Relaxed structures: YSc2In2N5

Biaxial strain was applied to YSc2In2N5 in the (001) plane. Positive strain is tensile. Indices refer to the conventional cell of the ordered crystal (Cm). The atoms and the rest of the lattice relaxed, so that the only stress is the imposed one.

YSc2In2N5 (Cm), relaxed in r2SCAN:
{"group": "Cm", "cell": {"a": 10.876, "b": 3.291, "c": 8.013, "beta": 118.95}, "sites": [["In", "2a", 0.0985, 0.5, 0.4004], ["In", "2a", 0.2967, 0.5, 0.1903], ["N", "2a", 0.0054, 0, 0.5014], ["N", "2a", 0.0995, 0.5, 0.8997], ["N", "2a", 0.1941, 0, 0.2908], ["N", "2a", 0.3019, 0.5, 0.7174], ["N", "2a", 0.4001, 0, 0.0911], ["Sc", "2a", 0.0004, 0, 0.0035], ["Sc", "2a", 0.2045, 0, 0.8077], ["Y", "2a", 0.3988, 0, 0.5978]]}

YSc2In2N5 (Cm), +1.5% biaxial strain in the (001) plane, relaxed in r2SCAN:
{"group": "Cm", "cell": {"a": 11.04, "b": 3.341, "c": 8.0, "beta": 119.89}, "sites": [["In", "2a", 0.0988, 0.5, 0.4013], ["In", "2a", 0.2968, 0.5, 0.1911], ["N", "2a", 0.0038, 0, 0.5004], ["N", "2a", 0.1008, 0.5, 0.8999], ["N", "2a", 0.1934, 0, 0.2905], ["N", "2a", 0.3012, 0.5, 0.7156], ["N", "2a", 0.401, 0, 0.0909], ["Sc", "2a", 0.0004, 0, 0.005], ["Sc", "2a", 0.2047, 0, 0.8074], ["Y", "2a", 0.399, 0, 0.5978]]}

YSc2In2N5 (Cm), +1.5% biaxial strain in the (001) plane, relaxed in PBEsol:
{"group": "Cm", "cell": {"a": 10.978, "b": 3.325, "c": 7.946, "beta": 119.73}, "sites": [["In", "2a", 0.0994, 0.5, 0.4023], ["In", "2a", 0.2967, 0.5, 0.1905], ["N", "2a", 0.0046, 0, 0.5026], ["N", "2a", 0.1001, 0.5, 0.8984], ["N", "2a", 0.1936, 0, 0.2902], ["N", "2a", 0.3023, 0.5, 0.7172], ["N", "2a", 0.4012, 0, 0.09], ["Sc", "2a", 0.204, 0, 0.8074], ["Sc", "2a", 0.4995, 0.5, 0.004], ["Y", "2a", 0.3986, 0, 0.5974]]}

YSc2In2N5 (Cm), +3% biaxial strain in the (001) plane, relaxed in r2SCAN:
{"group": "Cm", "cell": {"a": 11.203, "b": 3.39, "c": 8.001, "beta": 120.92}, "sites": [["In", "2a", 0.2034, 0, 0.8077], ["In", "2a", 0.401, 0, 0.5979], ["N", "2a", 0.0975, 0.5, 0.9096], ["N", "2a", 0.1994, 0, 0.2862], ["N", "2a", 0.3071, 0.5, 0.7098], ["N", "2a", 0.3972, 0, 0.1003], ["N", "2a", 0.4978, 0.5, 0.5006], ["Sc", "2a", 0.0004, 0, 0.9934], ["Sc", "2a", 0.2954, 0.5, 0.1928], ["Y", "2a", 0.1009, 0.5, 0.4018]]}

YSc2In2N5 (Cm), +3% biaxial strain in the (001) plane, relaxed in PBEsol:
{"group": "Cm", "cell": {"a": 11.14, "b": 3.375, "c": 7.944, "beta": 120.73}, "sites": [["In", "2a", 0.2034, 0, 0.8081], ["In", "2a", 0.4003, 0, 0.597], ["N", "2a", 0.0972, 0.5, 0.9105], ["N", "2a", 0.1982, 0, 0.2846], ["N", "2a", 0.3069, 0.5, 0.7102], ["N", "2a", 0.3978, 0, 0.1018], ["N", "2a", 0.4972, 0.5, 0.4986], ["Sc", "2a", 0.0015, 0, 0.9943], ["Sc", "2a", 0.2963, 0.5, 0.1927], ["Y", "2a", 0.1012, 0.5, 0.4021]]}

YSc2In2N5 (Cm), +4.5% biaxial strain in the (001) plane, relaxed in r2SCAN:
{"group": "Cm", "cell": {"a": 11.368, "b": 3.44, "c": 8.017, "beta": 122.08}, "sites": [["In", "2a", 0.0985, 0.5, 0.4031], ["In", "2a", 0.2951, 0.5, 0.1949], ["N", "2a", 0.0007, 0, 0.4983], ["N", "2a", 0.1067, 0.5, 0.8979], ["N", "2a", 0.1932, 0, 0.2889], ["N", "2a", 0.3007, 0.5, 0.7115], ["N", "2a", 0.4055, 0, 0.0894], ["Sc", "2a", 0.2036, 0, 0.8076], ["Sc", "2a", 0.4969, 0.5, 0.0088], ["Y", "2a", 0.399, 0, 0.5997]]}

YSc2In2N5 (Cm), +4.5% biaxial strain in the (001) plane, relaxed in PBEsol:
{"group": "Cm", "cell": {"a": 11.303, "b": 3.424, "c": 7.957, "beta": 121.91}, "sites": [["In", "2a", 0.2048, 0, 0.8055], ["In", "2a", 0.4007, 0, 0.596], ["N", "2a", 0.0943, 0.5, 0.9113], ["N", "2a", 0.1982, 0, 0.2872], ["N", "2a", 0.3067, 0.5, 0.7115], ["N", "2a", 0.3938, 0, 0.1037], ["N", "2a", 0.4986, 0.5, 0.4997], ["Sc", "2a", 0.0042, 0, 0.9921], ["Sc", "2a", 0.2975, 0.5, 0.1924], ["Y", "2a", 0.1012, 0.5, 0.4006]]}

YSc2In2N5 (Cm), +4.5% biaxial strain in the (001) plane, other dimensions held, relaxed in r2SCAN:
{"group": "Cm", "cell": {"a": 11.366, "b": 3.44, "c": 8.099, "beta": 120.02}, "sites": [["In", "2a", 0.2054, 0, 0.8093], ["In", "2a", 0.4022, 0, 0.5981], ["N", "2a", 0.0987, 0.5, 0.9115], ["N", "2a", 0.1981, 0, 0.285], ["N", "2a", 0.3077, 0.5, 0.7095], ["N", "2a", 0.3972, 0, 0.1004], ["N", "2a", 0.4986, 0.5, 0.5024], ["Sc", "2a", 0.2925, 0.5, 0.1904], ["Sc", "2a", 0.4999, 0.5, 0.9924], ["Y", "2a", 0.0997, 0.5, 0.4012]]}

YSc2In2N5 (Cm), +4.5% biaxial strain in the (001) plane, other dimensions held, relaxed in PBEsol:
{"group": "Cm", "cell": {"a": 11.302, "b": 3.424, "c": 8.049, "beta": 119.9}, "sites": [["In", "2a", 0.0987, 0.5, 0.403], ["In", "2a", 0.2943, 0.5, 0.1902], ["N", "2a", 0.0027, 0, 0.5004], ["N", "2a", 0.1023, 0.5, 0.8976], ["N", "2a", 0.1927, 0, 0.2902], ["N", "2a", 0.3034, 0.5, 0.7167], ["N", "2a", 0.4016, 0, 0.0875], ["Sc", "2a", 0.206, 0, 0.8093], ["Sc", "2a", 0.4982, 0.5, 0.0063], ["Y", "2a", 0.4001, 0, 0.5987]]}
